Relaxed structures: InP

Films of InP with (110) faces were cut to different thicknesses. Each has the bulk's composition, and bare surfaces. The in-plane lattice was held at the bulk's, and all atoms relaxed.

The (110) surface of InP (F-43m), 22.8 Å film, relaxed in PBEsol:
22
Lattice="5.8782 0 0 0 4.1565 0 0 0 33.7515" pbc="T T F"
P 1.349 0 6.252
In 2.577 2.078 6.939
In 0.067 0 8.467
P 4.475 2.078 8.588
P 1.506 0 10.607
In 2.987 2.078 10.676
In 0.059 0 12.7
P 4.466 2.078 12.734
P 1.518 0 14.792
In 2.987 2.078 14.804
In 0.052 0 16.876
P 4.462 2.078 16.876
In 2.987 2.078 18.947
P 1.518 0 18.96
P 4.466 2.078 21.017
In 0.059 0 21.051
P 1.506 0 23.145
In 2.987 2.078 23.076
P 4.475 2.078 25.163
In 0.067 0 25.284
In 2.577 2.078 26.812
P 1.349 0 27.499
